Relaxed structures: As2OS2

In As2OS2, a fraction x of the As atoms was replaced by Sb. Every composition used one cell of 10 atoms with 4 of these sites, and the atoms and the lattice relaxed.

As2OS2 (Cmc21), relaxed in rVV10 (our DFT code):
{"group": "Cmc2_1", "cell": {"a": 3.519, "b": 14.967, "c": 7.749}, "sites": [["As", "4a", 0, 0.0323, 0.55], ["As", "4a", 0, 0.3196, 0.3701], ["O", "4a", 0, 0.0811, 0.754], ["S", "4a", 0, 0.2688, 0.9917], ["S", "4a", 0, 0.4239, 0.6195]]}

As2OS2 (Cmc21), relaxed in BEEF-vdW (VASP) (doubtful: it relaxed to a cell whose proportions differ from the given one's by over 8%):
{"group": "Cmc2_1", "cell": {"a": 3.479, "b": 16.169, "c": 8.04}, "sites": [["As", "4a", 0, 0.0246, 0.0547], ["As", "4a", 0, 0.3267, 0.8794], ["O", "4a", 0, 0.0715, 0.2453], ["S", "4a", 0, 0.2535, 0.4916], ["S", "4a", 0, 0.4213, 0.1144]]}

As2OS2 (Cmc21), relaxed in HSE06+D3(BJ) (our DFT code):
{"group": "Cmc2_1", "cell": {"a": 3.391, "b": 14.679, "c": 7.652}, "sites": [["As", "4a", 0, 0.0301, 0.5516], ["As", "4a", 0, 0.3204, 0.3702], ["O", "4a", 0, 0.077, 0.7543], ["S", "4a", 0, 0.2664, 0.9934], ["S", "4a", 0, 0.4214, 0.6159]]}

As2OS2 (Cmc21), relaxed in LDA (CP2K) (doubtful: it relaxed to a cell whose proportions differ from the given one's by over 8%):
{"group": "Cmc2_1", "cell": {"a": 3.47, "b": 13.42, "c": 7.524}, "sites": [["As", "4a", 0, 0.0428, 0.542], ["As", "4a", 0, 0.3187, 0.3599], ["O", "4a", 0, 0.0866, 0.7666], ["S", "4a", 0, 0.2805, 0.9979], ["S", "4a", 0, 0.4273, 0.619]]}

SbAs3O2S4 (Cm), unstable to distortion according to a learned potential, relaxed in r2SCAN+D3(BJ) (our DFT code):
{"group": "Cm", "cell": {"a": 15.145, "b": 3.492, "c": 7.538, "beta": 90.47}, "sites": [["As", "2a", 0.0327, 0, 0.9573], ["As", "2a", 0.1925, 0.5, 0.6607], ["As", "2a", 0.3273, 0, 0.1232], ["O", "2a", 0.0762, 0, 0.7514], ["O", "2a", 0.3982, 0.5, 0.2276], ["S", "2a", 0.0676, 0.5, 0.3498], ["S", "2a", 0.2364, 0.5, 0.9699], ["S", "2a", 0.2762, 0, 0.5428], ["S", "2a", 0.4264, 0, 0.8882], ["Sb", "2a", 0.4666, 0.5, 0.4583]]}

SbAs3O2S4 (Cm), unstable to distortion according to a learned potential, relaxed in HSE06+D3(BJ) (our DFT code):
{"group": "Cm", "cell": {"a": 14.555, "b": 3.466, "c": 7.402, "beta": 90.4}, "sites": [["As", "2a", 0.0354, 0, 0.0401], ["As", "2a", 0.1917, 0.5, 0.3427], ["As", "2a", 0.3239, 0, 0.8697], ["O", "2a", 0.0788, 0, 0.2541], ["O", "2a", 0.3951, 0.5, 0.7717], ["S", "2a", 0.069, 0.5, 0.656], ["S", "2a", 0.2314, 0.5, 0.0315], ["S", "2a", 0.2816, 0, 0.4585], ["S", "2a", 0.4271, 0, 0.1101], ["Sb", "2a", 0.4658, 0.5, 0.5363]]}

SbAsOS2 (Cmc21), unstable to distortion according to a learned potential, relaxed in BEEF-vdW (VASP) (doubtful: it relaxed to a cell whose proportions differ from the given one's by over 8%):
{"group": "Cmc2_1", "cell": {"a": 3.7, "b": 14.948, "c": 8.535}, "sites": [["As", "4a", 0, 0.0338, 0.5651], ["O", "4a", 0, 0.0764, 0.7542], ["S", "4a", 0, 0.2733, 0.9932], ["S", "4a", 0, 0.4268, 0.6095], ["Sb", "4a", 0, 0.318, 0.3634]]}

SbAsOS2 (Cmc21), unstable to distortion according to a learned potential, relaxed in r2SCAN+D3(BJ) (our DFT code):
{"group": "Cmc2_1", "cell": {"a": 3.673, "b": 13.855, "c": 8.381}, "sites": [["As", "4a", 0, 0.0389, 0.5647], ["O", "4a", 0, 0.0798, 0.7587], ["S", "4a", 0, 0.2848, 0.9931], ["S", "4a", 0, 0.4258, 0.6097], ["Sb", "4a", 0, 0.3139, 0.3592]]}

SbAsOS2 (Cmc21), unstable to distortion according to a learned potential, relaxed in HSE06+D3(BJ) (our DFT code):
{"group": "Cmc2_1", "cell": {"a": 3.652, "b": 13.121, "c": 8.354}, "sites": [["As", "4a", 0, 0.0387, 0.566], ["O", "4a", 0, 0.0806, 0.7625], ["S", "4a", 0, 0.2952, 0.9912], ["S", "4a", 0, 0.42, 0.61], ["Sb", "4a", 0, 0.3098, 0.3557]]}

SbAsOS2 (Cmc21), unstable to distortion according to a learned potential, relaxed in LDA (CP2K):
{"group": "Cmc2_1", "cell": {"a": 3.67, "b": 12.979, "c": 8.144}, "sites": [["As", "4a", 0, 0.0424, 0.5557], ["O", "4a", 0, 0.0843, 0.7677], ["S", "4a", 0, 0.3013, 0.9956], ["S", "4a", 0, 0.4237, 0.6171], ["Sb", "4a", 0, 0.3131, 0.3493]]}

Sb3AsO2S4 (Cm), unstable to distortion according to a learned potential, relaxed in r2SCAN+D3(BJ) (our DFT code):
{"group": "Cm", "cell": {"a": 13.998, "b": 3.722, "c": 8.091, "beta": 92.57}, "sites": [["As", "2a", 0.0458, 0, 0.5405], ["O", "2a", 0.0848, 0, 0.7466], ["O", "2a", 0.3879, 0.5, 0.2669], ["S", "2a", 0.0664, 0.5, 0.1726], ["S", "2a", 0.2224, 0.5, 0.5409], ["S", "2a", 0.2987, 0, 0.9545], ["S", "2a", 0.4361, 0, 0.5912], ["Sb", "2a", 0.1853, 0.5, 0.8475], ["Sb", "2a", 0.3118, 0, 0.3534], ["Sb", "2a", 0.4609, 0.5, 0.0569]]}

Sb3AsO2S4 (Cm), unstable to distortion according to a learned potential, relaxed in HSE06+D3(BJ) (our DFT code) (doubtful: it relaxed to a cell whose proportions differ from the given one's by over 8%):
{"group": "Cm", "cell": {"a": 13.294, "b": 3.687, "c": 8.074, "beta": 93.24}, "sites": [["As", "2a", 0.0482, 0, 0.5365], ["O", "2a", 0.084, 0, 0.7479], ["O", "2a", 0.3834, 0.5, 0.2639], ["S", "2a", 0.0736, 0.5, 0.1881], ["S", "2a", 0.2166, 0.5, 0.5455], ["S", "2a", 0.3058, 0, 0.9527], ["S", "2a", 0.4334, 0, 0.5843], ["Sb", "2a", 0.183, 0.5, 0.8479], ["Sb", "2a", 0.3061, 0, 0.3439], ["Sb", "2a", 0.466, 0.5, 0.0602]]}

Sb2OS2 (Cmc21), relaxed in rVV10 (our DFT code):
{"group": "Cmc2_1", "cell": {"a": 3.872, "b": 15.178, "c": 7.539}, "sites": [["O", "4a", 0, 0.1026, 0.2772], ["S", "4a", 0, 0.2963, 0.5057], ["S", "4a", 0, 0.4538, 0.1304], ["Sb", "4a", 0, 0.0586, 0.012], ["Sb", "4a", 0, 0.3286, 0.86]]}

Sb2OS2 (Cmc21), relaxed in BEEF-vdW (VASP):
{"group": "Cmc2_1", "cell": {"a": 3.876, "b": 15.693, "c": 7.399}, "sites": [["O", "4a", 0, 0.1045, 0.2194], ["S", "4a", 0, 0.3023, 0.9844], ["S", "4a", 0, 0.4639, 0.3776], ["Sb", "4a", 0, 0.066, 0.4945], ["Sb", "4a", 0, 0.3367, 0.6387]]}

Sb2OS2 (Cmc21), relaxed in r2SCAN+D3(BJ) (our DFT code) (doubtful: it relaxed to a cell whose proportions differ from the given one's by over 8%):
{"group": "Cmc2_1", "cell": {"a": 3.823, "b": 15.955, "c": 6.987}, "sites": [["O", "4a", 0, 0.1055, 0.2144], ["S", "4a", 0, 0.3069, 0.9876], ["S", "4a", 0, 0.4695, 0.3809], ["Sb", "4a", 0, 0.0711, 0.5057], ["Sb", "4a", 0, 0.3421, 0.6261]]}

Sb2OS2 (Cmc21), relaxed in LDA (CP2K):
{"group": "Cmc2_1", "cell": {"a": 3.792, "b": 15.141, "c": 7.078}, "sites": [["O", "4a", 0, 0.1027, 0.2854], ["S", "4a", 0, 0.3025, 0.4999], ["S", "4a", 0, 0.4603, 0.1352], ["Sb", "4a", 0, 0.0623, 0.9966], ["Sb", "4a", 0, 0.3324, 0.8683]]}
